Relaxed structures: ReSTe

In ReSTe, every Re atom was replaced by Sn or Ta. Each began in the structure of ReSTe, and the atoms and the lattice relaxed within its symmetry.

ReSTe (P-6m2), unstable to distortion according to a learned potential, relaxed in PBE+D3(BJ) (GPAW):
{"group": "P-6m2", "cell": {"a": 3.305, "c": 12.707}, "sites": [["Re", "1b", 0, 0, 0.5], ["Re", "1c", "1/3", "2/3", 0], ["S", "2g", 0, 0, 0.1139], ["Te", "2h", "1/3", "2/3", 0.349]]}

TaSTe (P-6m2), held on the lattice of ReSTe, relaxed in PBE+D3(BJ) (GPAW):
{"group": "P-6m2", "cell": {"a": 3.305, "c": 12.711}, "sites": [["S", "2g", 0, 0, 0.1225], ["Ta", "1b", 0, 0, 0.5], ["Ta", "1c", "1/3", "2/3", 0], ["Te", "2h", "1/3", "2/3", 0.3399]]}
